Relaxed structures: AuAsS4

One point defect at a time was put into AuAsS4: S vacancy (site 2 of 4); Au-on-S antisite (site 3 of 4); Au vacancy (site 1 of 2). The perfect cell has 36 atoms. Its lattice was held, and the atoms relaxed.

A neutral S vacancy (site 2 of 4) in AuAsS4 (P-1), 36-atom cell, relaxed in r2SCAN+D3(BJ):
35
Lattice="7.0991 6.8811 -0.0617 -5.3705 1.6978 8.1232 4.8581 -5.5254 7.4098" pbc="T T T"
S 1.063 1.863 1.052
S 3.868 3.975 1.465
S 5.11 2.238 3.827
Au 3.744 4.171 3.809
Au 2.397 -2.757 4.104
S -0.55 2.564 4.32
As 1.445 -0.872 5.605
As 7.089 -0.634 5.563
As 2.582 6.316 5.916
S 2.316 1.06 6.236
S 3.639 4.411 6.163
S 8.013 1.211 6.28
S 2.401 -2.621 6.457
S -0.512 -0.399 6.515
S 5.273 -0.388 6.727
S -3.512 1.242 6.678
S 0.794 6.647 7.116
Au 0.419 1.51 7.577
Au 6.128 1.611 7.665
Au -5.3 1.655 8.184
S 1.352 3.441 8.606
S 6.953 3.604 8.647
S 10.237 1.727 8.915
S -1.424 1.941 9.026
S 4.222 1.983 9.005
S 3.025 -1.391 9.269
As 4.095 -3.285 9.589
As -0.45 3.748 9.778
As 5.123 3.805 9.82
S 4.016 5.712 9.791
S 7.222 0.57 11.165
S 1.539 0.853 11.52
Au 2.913 -1.072 11.603
S 5.363 3.809 11.986
S 2.769 -0.84 13.943

A neutral S vacancy (site 2 of 4) in AuAsS4 (P-1), 36-atom cell, relaxed in rVV10:
35
Lattice="6.965 6.794 -0.4502 -5.7064 1.6701 8.2636 4.6099 -5.714 7.2312" pbc="T T T"
S 1.132 1.845 1.088
S 3.885 4.029 1.212
Au 3.541 4.116 3.583
S 5.174 2.346 3.68
Au 2.24 -2.843 3.941
S -0.58 2.648 4.402
As 6.648 -0.959 5.188
As 1.014 -1.027 5.463
As 2.057 6.13 5.642
S 7.662 0.901 5.891
S 3.143 4.206 5.961
S 1.982 0.883 6.185
S 1.969 -2.831 6.328
S 4.787 -0.611 6.342
S -0.956 -0.518 6.467
S -3.859 1.183 6.778
Au 5.755 1.391 7.295
Au 0.063 1.399 7.543
Au -5.653 1.605 8.342
S 6.678 3.405 8.268
S 9.837 1.46 8.417
S 1.103 3.342 8.569
S 3.836 1.838 8.673
S -1.792 1.907 9.027
S 2.801 -1.498 9.059
S 3.679 5.64 9.346
As 3.877 -3.427 9.451
As 4.815 3.699 9.45
As -0.737 3.747 9.736
S 6.53 0.182 10.667
S 0.8 0.469 11.247
Au 2.405 -1.321 11.418
S 5.04 3.765 11.661
S 1.981 -1.238 13.779
S 4.833 0.799 14.074

A neutral S vacancy (site 2 of 4) in AuAsS4 (P-1), 36-atom cell, relaxed in r2SCAN+rVV10:
35
Lattice="7.1013 6.8966 -0.0769 -5.3814 1.6933 8.1239 4.8302 -5.5241 7.3882" pbc="T T T"
S 1.071 1.864 1.049
S 3.865 3.993 1.452
S 5.103 2.25 3.816
Au 3.734 4.181 3.797
Au 2.375 -2.762 4.092
S -0.538 2.573 4.319
As 7.074 -0.626 5.537
As 1.425 -0.875 5.596
As 2.569 6.323 5.905
S 2.304 1.053 6.237
S 3.621 4.413 6.153
S 7.999 1.218 6.261
S 2.374 -2.632 6.446
S -0.533 -0.399 6.511
S 5.251 -0.38 6.695
S -3.52 1.232 6.682
S 0.781 6.659 7.107
Au 0.402 1.512 7.569
Au 6.107 1.619 7.638
Au -5.31 1.652 8.185
S 1.335 3.448 8.591
S 6.933 3.611 8.623
S 10.213 1.751 8.879
S -1.446 1.949 9.013
S 4.195 1.993 8.969
S 3.01 -1.377 9.243
As 4.075 -3.276 9.565
As -0.468 3.757 9.765
As 5.097 3.814 9.791
S 3.998 5.728 9.761
S 7.181 0.58 11.131
S 1.522 0.864 11.492
Au 2.894 -1.063 11.578
S 5.324 3.809 11.961
S 2.737 -0.842 13.919

A neutral Au-on-S antisite (site 3 of 4) in AuAsS4 (P-1), 36-atom cell, spin-polarized, relaxed in r2SCAN+D3(BJ):
36
Lattice="7.0991 6.8811 -0.0617 -5.3705 1.6978 8.1232 4.8581 -5.5254 7.4098" pbc="T T T"
S 3.776 3.994 1.604
As 4.756 2.055 1.917
S 1.387 -0.633 3.606
Au 3.568 4.197 3.931
S 4.804 2.212 4.104
S -0.598 2.43 4.243
As 1.628 -0.468 5.798
As 2.464 6.357 5.949
S 2.404 -2.558 5.952
S 8.031 1.057 6.118
S 3.43 4.416 6.265
S 5.31 -0.583 6.739
S -3.588 1.26 6.684
S -0.298 -0.239 6.775
Au 2.922 1.181 7.026
S 0.654 6.682 7.085
Au 11.911 1.338 7.349
Au 6.212 1.438 7.554
Au 0.426 1.627 7.981
S 5.812 -3.638 8.368
S 7.057 3.473 8.375
S 10.093 1.726 8.803
S 4.303 1.809 8.908
S 1.295 3.54 9.05
S 2.876 -1.475 9.221
S -1.628 2.018 9.258
S 4.274 5.717 9.302
As 3.997 -3.337 9.506
As 5.253 3.805 9.525
S 7.136 0.638 11.2
S 1.405 0.652 11.488
Au 2.846 -1.218 11.561
Au -2.876 -0.997 11.738
S 5.407 3.825 11.681
As 1.721 0.881 13.622
S 2.821 -0.98 13.903

A neutral Au-on-S antisite (site 3 of 4) in AuAsS4 (P-1), 36-atom cell, spin-polarized, relaxed in rVV10:
36
Lattice="6.965 6.794 -0.4502 -5.7064 1.6701 8.2636 4.6099 -5.714 7.2312" pbc="T T T"
S 1.068 1.903 0.98
S 3.861 4.091 1.336
As 4.877 2.132 1.71
S 0.766 -1.027 3.414
Au 3.428 4.158 3.685
S 5.061 2.428 3.911
S -0.605 2.54 4.293
As 1.074 -0.687 5.626
As 1.978 6.133 5.709
S 7.681 0.765 5.755
S 1.96 -2.777 5.89
S 2.996 4.16 6.037
S 4.807 -0.77 6.364
S -0.842 -0.4 6.714
Au 2.459 1.07 6.734
S -3.865 1.137 6.845
Au 11.547 1.072 6.781
Au 5.859 1.219 7.24
Au -0.009 1.502 7.887
S 6.836 3.233 8.12
S 9.685 1.57 8.218
S 3.938 1.661 8.632
S 1.035 3.436 8.861
S 2.686 -1.495 9.006
S 3.932 5.596 8.953
As 4.98 3.678 9.243
As 3.812 -3.403 9.327
S -1.969 2.003 9.355
S 6.42 0.21 10.742
S 0.694 0.296 11.217
Au 3.569 5.624 11.345
Au 2.361 -1.428 11.378
S 5.125 3.771 11.44
As 0.933 0.552 13.403
S 2.028 -1.357 13.75
S 4.736 0.841 14.067

A neutral Au-on-S antisite (site 3 of 4) in AuAsS4 (P-1), 36-atom cell, spin-polarized, relaxed in r2SCAN+rVV10:
36
Lattice="7.1013 6.8966 -0.0769 -5.3814 1.6933 8.1239 4.8302 -5.5241 7.3882" pbc="T T T"
S 3.777 4.007 1.592
As 4.751 2.062 1.904
S 1.373 -0.629 3.59
Au 3.557 4.2 3.92
S 4.786 2.21 4.094
S -0.595 2.437 4.238
As 1.612 -0.465 5.784
S 2.388 -2.557 5.941
As 2.454 6.36 5.939
S 8.009 1.061 6.098
S 3.41 4.41 6.255
S 5.284 -0.576 6.722
S -3.594 1.246 6.69
S -0.314 -0.24 6.767
Au 2.905 1.188 7.009
S 0.642 6.692 7.075
Au 11.886 1.355 7.31
Au 6.19 1.446 7.533
Au 0.413 1.629 7.969
S 5.789 -3.633 8.34
S 7.039 3.483 8.346
S 10.063 1.754 8.757
S 4.283 1.82 8.893
S 1.282 3.544 9.038
S 2.851 -1.458 9.195
S -1.645 2.021 9.241
S 4.26 5.735 9.275
As 3.97 -3.325 9.477
As 5.236 3.819 9.5
S 7.102 0.645 11.166
Au 2.815 -1.212 11.536
S 1.366 0.654 11.466
Au -2.896 -0.997 11.727
S 5.394 3.842 11.659
As 1.684 0.88 13.602
S 2.784 -0.985 13.879

A neutral Au vacancy (site 1 of 2) in AuAsS4 (P-1), 36-atom cell, spin-polarized, relaxed in r2SCAN+D3(BJ):
35
Lattice="7.0991 6.8811 -0.0617 -5.3705 1.6978 8.1232 4.8581 -5.5254 7.4098" pbc="T T T"
S 4.125 4.148 1.622
As 5.029 2.189 1.939
S 0.911 -0.826 3.636
Au 9.419 4.162 3.692
Au 4.019 4.406 3.964
S -1.017 2.236 4.135
S 5.223 2.381 4.098
As 7.028 -0.797 5.618
As 1.138 -0.558 5.789
As 2.388 6.275 5.929
S 2.19 -2.457 6.092
S 3.715 4.56 6.293
S 8.053 0.975 6.404
S 2.155 1.258 6.422
S 5.215 -0.499 6.78
S -0.654 -0.241 6.977
S -3.681 1.295 6.992
S 4.894 -5.398 7.351
Au 6.156 1.442 7.729
Au 0.378 1.657 7.924
S 5.465 -3.731 8.337
S 7.049 3.453 8.583
S 1.455 3.502 8.916
S 4.298 1.869 9.123
S 2.906 -1.366 9.256
As 3.261 -3.553 9.426
S -1.411 2.098 9.409
S 4.187 5.611 9.481
As 5.249 3.716 9.776
S 7.75 0.939 11.217
Au 2.729 -1.217 11.595
S 1.561 0.844 11.574
S 5.453 3.97 11.93
S 2.495 -1.103 13.958
S 5.304 0.683 13.96

A neutral Au vacancy (site 1 of 2) in AuAsS4 (P-1), 36-atom cell, spin-polarized, relaxed in rVV10:
35
Lattice="6.965 6.794 -0.4502 -5.7064 1.6701 8.2636 4.6099 -5.714 7.2312" pbc="T T T"
S 4.115 4.194 1.349
As 5.056 2.212 1.718
S 0.681 -0.955 3.47
Au 2.233 -2.784 3.667
Au 3.74 4.31 3.721
S 5.234 2.437 3.916
S -1.25 2.139 4.139
As 6.633 -1.054 5.273
As 0.787 -0.723 5.68
As 1.844 6.047 5.688
S 1.785 -2.695 6.019
S 7.738 0.719 6.09
S 3.208 4.308 6.057
S 1.86 1.106 6.334
S 4.764 -0.661 6.404
S -1.049 -0.355 6.876
S -3.97 1.208 7.08
Au 5.792 1.277 7.389
Au 0.046 1.56 7.841
S 5.303 -3.884 8.136
S 6.772 3.294 8.257
S 3.9 1.787 8.787
S 1.19 3.423 8.843
S 2.709 -1.45 9.079
S 3.914 5.583 9.125
As 2.979 -3.694 9.156
S -1.768 2.057 9.347
As 4.94 3.632 9.473
S 6.897 0.482 10.742
S 0.903 0.555 11.329
Au 2.211 -1.469 11.418
S 5.072 3.879 11.676
S 4.507 0.289 13.648
S 1.733 -1.443 13.797
S -0.988 -3.941 15.462

A neutral Au vacancy (site 1 of 2) in AuAsS4 (P-1), 36-atom cell, spin-polarized, relaxed in r2SCAN+rVV10:
35
Lattice="7.1013 6.8966 -0.0769 -5.3814 1.6933 8.1239 4.8302 -5.5241 7.3882" pbc="T T T"
S 4.118 4.16 1.607
As 5.022 2.198 1.925
S 0.887 -0.83 3.627
Au 9.402 4.176 3.667
Au 4.014 4.415 3.95
S -1.007 2.243 4.135
S 5.22 2.391 4.085
As 7.01 -0.79 5.597
As 1.116 -0.564 5.783
As 2.383 6.285 5.916
S 2.166 -2.466 6.083
S 3.706 4.564 6.279
S 8.035 0.986 6.381
S 2.139 1.251 6.417
S 5.194 -0.492 6.759
S -0.677 -0.243 6.972
S -3.686 1.294 6.988
S 4.871 -5.395 7.329
Au 6.134 1.453 7.703
Au 0.358 1.656 7.914
S 5.441 -3.72 8.309
S 7.026 3.467 8.553
S 1.436 3.506 8.9
S 4.273 1.881 9.094
S 2.883 -1.358 9.233
As 3.239 -3.548 9.402
S -1.432 2.101 9.398
S 4.165 5.628 9.455
As 5.225 3.73 9.748
S 7.719 0.952 11.181
Au 2.704 -1.212 11.573
S 1.531 0.847 11.552
S 5.429 3.981 11.904
S 2.468 -1.102 13.937
S 5.27 0.695 13.928
